Relaxed structures: LaScGa2

A uniaxial stress strained LaScGa2 along [001]. Positive strain is tensile. Indices refer to the conventional cell of the ordered crystal (P4/mmm). The atoms and the rest of the lattice relaxed, so that the only stress is the imposed one.

LaScGa2 (P4/mmm), relaxed in mBEEF (VASP):
{"group": "P4/mmm", "cell": {"a": 3.541, "c": 7.119}, "sites": [["Ga", "2h", 0.5, 0.5, 0.2909], ["La", "1a", 0, 0, 0], ["Sc", "1b", 0, 0, 0.5]]}

LaScGa2 (P4/mmm), relaxed in optB88-vdW (SIESTA):
{"group": "P4/mmm", "cell": {"a": 3.567, "c": 7.143}, "sites": [["Ga", "2h", 0.5, 0.5, 0.2937], ["La", "1a", 0, 0, 0], ["Sc", "1b", 0, 0, 0.5]]}

LaScGa2 (P4/mmm), -1% uniaxial strain along [001], relaxed in r2SCAN (our DFT code):
{"group": "P4/mmm", "cell": {"a": 3.562, "c": 7.052}, "sites": [["Ga", "2h", 0.5, 0.5, 0.2958], ["La", "1a", 0, 0, 0], ["Sc", "1b", 0, 0, 0.5]]}

LaScGa2 (P4/mmm), -1% uniaxial strain along [001], relaxed in PBEsol (our DFT code):
{"group": "P4/mmm", "cell": {"a": 3.511, "c": 6.996}, "sites": [["Ga", "2h", 0.5, 0.5, 0.2931], ["La", "1a", 0, 0, 0], ["Sc", "1b", 0, 0, 0.5]]}

LaScGa2 (P4/mmm), -1% uniaxial strain along [001], relaxed in LDA (VASP):
{"group": "P4/mmm", "cell": {"a": 3.472, "c": 6.924}, "sites": [["Ga", "2h", 0.5, 0.5, 0.2943], ["La", "1a", 0, 0, 0], ["Sc", "1b", 0, 0, 0.5]]}

LaScGa2 (P4/mmm), -1% uniaxial strain along [001], relaxed in r2SCAN+SOC (our DFT code):
{"group": "P4/mmm", "cell": {"a": 3.563, "c": 7.046}, "sites": [["Ga", "2h", 0.5, 0.5, 0.2958], ["La", "1a", 0, 0, 0], ["Sc", "1b", 0, 0, 0.5]]}

LaScGa2 (P4/mmm), -1% uniaxial strain along [001], relaxed in mBEEF (VASP):
{"group": "P4/mmm", "cell": {"a": 3.548, "c": 7.048}, "sites": [["Ga", "2h", 0.5, 0.5, 0.291], ["La", "1a", 0, 0, 0], ["Sc", "1b", 0, 0, 0.5]]}

LaScGa2 (P4/mmm), -1% uniaxial strain along [001], relaxed in HSE06 (our DFT code):
{"group": "P4/mmm", "cell": {"a": 3.563, "c": 7.085}, "sites": [["Ga", "2h", 0.5, 0.5, 0.2926], ["La", "1a", 0, 0, 0], ["Sc", "1b", 0, 0, 0.5]]}

LaScGa2 (P4/mmm), -1% uniaxial strain along [001], relaxed in HISS (our DFT code):
{"group": "P4/mmm", "cell": {"a": 3.559, "c": 7.076}, "sites": [["Ga", "2h", 0.5, 0.5, 0.294], ["La", "1a", 0, 0, 0], ["Sc", "1b", 0, 0, 0.5]]}

LaScGa2 (P4/mmm), -1% uniaxial strain along [001], relaxed in optB88-vdW (SIESTA):
{"group": "P4/mmm", "cell": {"a": 3.579, "c": 7.071}, "sites": [["Ga", "2h", 0.5, 0.5, 0.2939], ["La", "1a", 0, 0, 0], ["Sc", "1b", 0, 0, 0.5]]}

LaScGa2 (P4/mmm), -0.5% uniaxial strain along [001], relaxed in r2SCAN (our DFT code):
{"group": "P4/mmm", "cell": {"a": 3.556, "c": 7.088}, "sites": [["Ga", "2h", 0.5, 0.5, 0.2955], ["La", "1a", 0, 0, 0], ["Sc", "1b", 0, 0, 0.5]]}

LaScGa2 (P4/mmm), -0.5% uniaxial strain along [001], relaxed in PBEsol (our DFT code):
{"group": "P4/mmm", "cell": {"a": 3.505, "c": 7.031}, "sites": [["Ga", "2h", 0.5, 0.5, 0.2929], ["La", "1a", 0, 0, 0], ["Sc", "1b", 0, 0, 0.5]]}

LaScGa2 (P4/mmm), -0.5% uniaxial strain along [001], relaxed in LDA (VASP):
{"group": "P4/mmm", "cell": {"a": 3.466, "c": 6.959}, "sites": [["Ga", "2h", 0.5, 0.5, 0.2941], ["La", "1a", 0, 0, 0], ["Sc", "1b", 0, 0, 0.5]]}

LaScGa2 (P4/mmm), -0.5% uniaxial strain along [001], relaxed in r2SCAN+SOC (our DFT code):
{"group": "P4/mmm", "cell": {"a": 3.557, "c": 7.082}, "sites": [["Ga", "2h", 0.5, 0.5, 0.2955], ["La", "1a", 0, 0, 0], ["Sc", "1b", 0, 0, 0.5]]}

LaScGa2 (P4/mmm), -0.5% uniaxial strain along [001], relaxed in mBEEF (VASP):
{"group": "P4/mmm", "cell": {"a": 3.545, "c": 7.084}, "sites": [["Ga", "2h", 0.5, 0.5, 0.291], ["La", "1a", 0, 0, 0], ["Sc", "1b", 0, 0, 0.5]]}

LaScGa2 (P4/mmm), -0.5% uniaxial strain along [001], relaxed in HSE06 (our DFT code):
{"group": "P4/mmm", "cell": {"a": 3.557, "c": 7.121}, "sites": [["Ga", "2h", 0.5, 0.5, 0.2924], ["La", "1a", 0, 0, 0], ["Sc", "1b", 0, 0, 0.5]]}

LaScGa2 (P4/mmm), -0.5% uniaxial strain along [001], relaxed in HISS (our DFT code):
{"group": "P4/mmm", "cell": {"a": 3.554, "c": 7.112}, "sites": [["Ga", "2h", 0.5, 0.5, 0.2938], ["La", "1a", 0, 0, 0], ["Sc", "1b", 0, 0, 0.5]]}

LaScGa2 (P4/mmm), -0.5% uniaxial strain along [001], relaxed in optB88-vdW (SIESTA):
{"group": "P4/mmm", "cell": {"a": 3.573, "c": 7.107}, "sites": [["Ga", "2h", 0.5, 0.5, 0.2937], ["La", "1a", 0, 0, 0], ["Sc", "1b", 0, 0, 0.5]]}

LaScGa2 (P4/mmm), +0.5% uniaxial strain along [001], relaxed in r2SCAN (our DFT code):
{"group": "P4/mmm", "cell": {"a": 3.545, "c": 7.159}, "sites": [["Ga", "2h", 0.5, 0.5, 0.2949], ["La", "1a", 0, 0, 0], ["Sc", "1b", 0, 0, 0.5]]}

LaScGa2 (P4/mmm), +0.5% uniaxial strain along [001], relaxed in PBEsol (our DFT code):
{"group": "P4/mmm", "cell": {"a": 3.493, "c": 7.102}, "sites": [["Ga", "2h", 0.5, 0.5, 0.2923], ["La", "1a", 0, 0, 0], ["Sc", "1b", 0, 0, 0.5]]}

LaScGa2 (P4/mmm), +0.5% uniaxial strain along [001], relaxed in LDA (VASP):
{"group": "P4/mmm", "cell": {"a": 3.453, "c": 7.029}, "sites": [["Ga", "2h", 0.5, 0.5, 0.2936], ["La", "1a", 0, 0, 0], ["Sc", "1b", 0, 0, 0.5]]}

LaScGa2 (P4/mmm), +0.5% uniaxial strain along [001], relaxed in r2SCAN+SOC (our DFT code):
{"group": "P4/mmm", "cell": {"a": 3.545, "c": 7.153}, "sites": [["Ga", "2h", 0.5, 0.5, 0.295], ["La", "1a", 0, 0, 0], ["Sc", "1b", 0, 0, 0.5]]}

LaScGa2 (P4/mmm), +0.5% uniaxial strain along [001], relaxed in mBEEF (VASP):
{"group": "P4/mmm", "cell": {"a": 3.54, "c": 7.155}, "sites": [["Ga", "2h", 0.5, 0.5, 0.2963], ["La", "1a", 0, 0, 0], ["Sc", "1b", 0, 0, 0.5]]}

LaScGa2 (P4/mmm), +0.5% uniaxial strain along [001], relaxed in HSE06 (our DFT code):
{"group": "P4/mmm", "cell": {"a": 3.547, "c": 7.193}, "sites": [["Ga", "2h", 0.5, 0.5, 0.2919], ["La", "1a", 0, 0, 0], ["Sc", "1b", 0, 0, 0.5]]}

LaScGa2 (P4/mmm), +0.5% uniaxial strain along [001], relaxed in HISS (our DFT code):
{"group": "P4/mmm", "cell": {"a": 3.544, "c": 7.183}, "sites": [["Ga", "2h", 0.5, 0.5, 0.2932], ["La", "1a", 0, 0, 0], ["Sc", "1b", 0, 0, 0.5]]}

LaScGa2 (P4/mmm), +0.5% uniaxial strain along [001], relaxed in optB88-vdW (SIESTA):
{"group": "P4/mmm", "cell": {"a": 3.561, "c": 7.179}, "sites": [["Ga", "2h", 0.5, 0.5, 0.2934], ["La", "1a", 0, 0, 0], ["Sc", "1b", 0, 0, 0.5]]}

LaScGa2 (P4/mmm), +1% uniaxial strain along [001], relaxed in r2SCAN (our DFT code):
{"group": "P4/mmm", "cell": {"a": 3.539, "c": 7.195}, "sites": [["Ga", "2h", 0.5, 0.5, 0.2946], ["La", "1a", 0, 0, 0], ["Sc", "1b", 0, 0, 0.5]]}

LaScGa2 (P4/mmm), +1% uniaxial strain along [001], relaxed in PBEsol (our DFT code):
{"group": "P4/mmm", "cell": {"a": 3.487, "c": 7.137}, "sites": [["Ga", "2h", 0.5, 0.5, 0.292], ["La", "1a", 0, 0, 0], ["Sc", "1b", 0, 0, 0.5]]}

LaScGa2 (P4/mmm), +1% uniaxial strain along [001], relaxed in LDA (VASP):
{"group": "P4/mmm", "cell": {"a": 3.447, "c": 7.064}, "sites": [["Ga", "2h", 0.5, 0.5, 0.2933], ["La", "1a", 0, 0, 0], ["Sc", "1b", 0, 0, 0.5]]}

LaScGa2 (P4/mmm), +1% uniaxial strain along [001], relaxed in r2SCAN+SOC (our DFT code):
{"group": "P4/mmm", "cell": {"a": 3.54, "c": 7.189}, "sites": [["Ga", "2h", 0.5, 0.5, 0.2946], ["La", "1a", 0, 0, 0], ["Sc", "1b", 0, 0, 0.5]]}

LaScGa2 (P4/mmm), +1% uniaxial strain along [001], relaxed in mBEEF (VASP):
{"group": "P4/mmm", "cell": {"a": 3.537, "c": 7.191}, "sites": [["Ga", "2h", 0.5, 0.5, 0.2911], ["La", "1a", 0, 0, 0], ["Sc", "1b", 0, 0, 0.5]]}

LaScGa2 (P4/mmm), +1% uniaxial strain along [001], relaxed in HSE06 (our DFT code):
{"group": "P4/mmm", "cell": {"a": 3.542, "c": 7.228}, "sites": [["Ga", "2h", 0.5, 0.5, 0.2916], ["La", "1a", 0, 0, 0], ["Sc", "1b", 0, 0, 0.5]]}

LaScGa2 (P4/mmm), +1% uniaxial strain along [001], relaxed in HISS (our DFT code):
{"group": "P4/mmm", "cell": {"a": 3.539, "c": 7.219}, "sites": [["Ga", "2h", 0.5, 0.5, 0.293], ["La", "1a", 0, 0, 0], ["Sc", "1b", 0, 0, 0.5]]}

LaScGa2 (P4/mmm), +1% uniaxial strain along [001], relaxed in optB88-vdW (SIESTA):
{"group": "P4/mmm", "cell": {"a": 3.555, "c": 7.214}, "sites": [["Ga", "2h", 0.5, 0.5, 0.293], ["La", "1a", 0, 0, 0], ["Sc", "1b", 0, 0, 0.5]]}

LaScGa2 (P4/mmm), +1% uniaxial strain along [001], other dimensions held, relaxed in r2SCAN (our DFT code):
{"group": "P4/mmm", "cell": {"a": 3.55, "c": 7.195}, "sites": [["Ga", "2h", 0.5, 0.5, 0.2949], ["La", "1a", 0, 0, 0], ["Sc", "1b", 0, 0, 0.5]]}

LaScGa2 (P4/mmm), +1% uniaxial strain along [001], other dimensions held, relaxed in PBEsol (our DFT code):
{"group": "P4/mmm", "cell": {"a": 3.499, "c": 7.137}, "sites": [["Ga", "2h", 0.5, 0.5, 0.2922], ["La", "1a", 0, 0, 0], ["Sc", "1b", 0, 0, 0.5]]}

LaScGa2 (P4/mmm), +1% uniaxial strain along [001], other dimensions held, relaxed in LDA (VASP):
{"group": "P4/mmm", "cell": {"a": 3.46, "c": 7.064}, "sites": [["Ga", "2h", 0.5, 0.5, 0.2935], ["La", "1a", 0, 0, 0], ["Sc", "1b", 0, 0, 0.5]]}

LaScGa2 (P4/mmm), +1% uniaxial strain along [001], other dimensions held, relaxed in r2SCAN+SOC (our DFT code):
{"group": "P4/mmm", "cell": {"a": 3.551, "c": 7.189}, "sites": [["Ga", "2h", 0.5, 0.5, 0.2949], ["La", "1a", 0, 0, 0], ["Sc", "1b", 0, 0, 0.5]]}

LaScGa2 (P4/mmm), +1% uniaxial strain along [001], other dimensions held, relaxed in mBEEF (VASP):
{"group": "P4/mmm", "cell": {"a": 3.541, "c": 7.191}, "sites": [["Ga", "2h", 0.5, 0.5, 0.2853], ["La", "1a", 0, 0, 0], ["Sc", "1b", 0, 0, 0.5]]}

LaScGa2 (P4/mmm), +1% uniaxial strain along [001], other dimensions held, relaxed in HSE06 (our DFT code):
{"group": "P4/mmm", "cell": {"a": 3.552, "c": 7.228}, "sites": [["Ga", "2h", 0.5, 0.5, 0.2918], ["La", "1a", 0, 0, 0], ["Sc", "1b", 0, 0, 0.5]]}

LaScGa2 (P4/mmm), +1% uniaxial strain along [001], other dimensions held, relaxed in HISS (our DFT code):
{"group": "P4/mmm", "cell": {"a": 3.549, "c": 7.219}, "sites": [["Ga", "2h", 0.5, 0.5, 0.2931], ["La", "1a", 0, 0, 0], ["Sc", "1b", 0, 0, 0.5]]}

LaScGa2 (P4/mmm), +1% uniaxial strain along [001], other dimensions held, relaxed in optB88-vdW (SIESTA):
{"group": "P4/mmm", "cell": {"a": 3.567, "c": 7.214}, "sites": [["Ga", "2h", 0.5, 0.5, 0.2932], ["La", "1a", 0, 0, 0], ["Sc", "1b", 0, 0, 0.5]]}
